TaZr4C2N3 (R-3m)

TaZr4C2N3 was modelled from TaNb4C2N3 (R-3m; itself made from NbN by substitution) by replacing Nb by Zr.

PBEsol: plane-wave DFT (VASP), gave the structure
PET-OMAD-S: machine-learned potential, relaxed for itself

Computing times, on virtual CPUs of a shared server
Method | k-points | One run
PBEsol (VASP) | 12×12×12 | 2.7 min on 8 CPUs
PET-OMAD-S | n/a | under 1 s on 1 CPU
One run is the wall time to compute the 10-atom cell from scratch, at fixed geometry with those k-points, plus any analysis of its bands, orbitals and charges, which differs between methods.

The density of states is a broadened average over interpolated bands, and can be 20% or more from the value at the Fermi level itself. The formation energy's elemental references include diamond-cubic C.

Trigonal, R-3m (No. 166, hexagonal axes), with a = 3.221 Å, c = 39.413 Å
C 6c (0, 0, 0.3016)
N 6c (0, 0, 0.1001), 3b (0, 0, 1/2)
Zr 6c (0, 0, 0.1997), 6c (0, 0, 0.3988)
Ta 3a (0, 0, 0)

Formation energy (eV/atom): PBEsol gives −1.532, PET-OMAD-S gives −1.550
Volume per atom (Å³): PBEsol gives 11.81, PET-OMAD-S gives 11.78
Bulk modulus (GPa): PET-OMAD-S gives 246
Density of states at E_F (states/eV per atom): PBEsol gives 0.29

It has no band gap in PBEsol, and the states at the Fermi level are mainly Zr d.

At 0 K, PET-OMAD-S finds no imaginary vibration in a supercell of 40 atoms.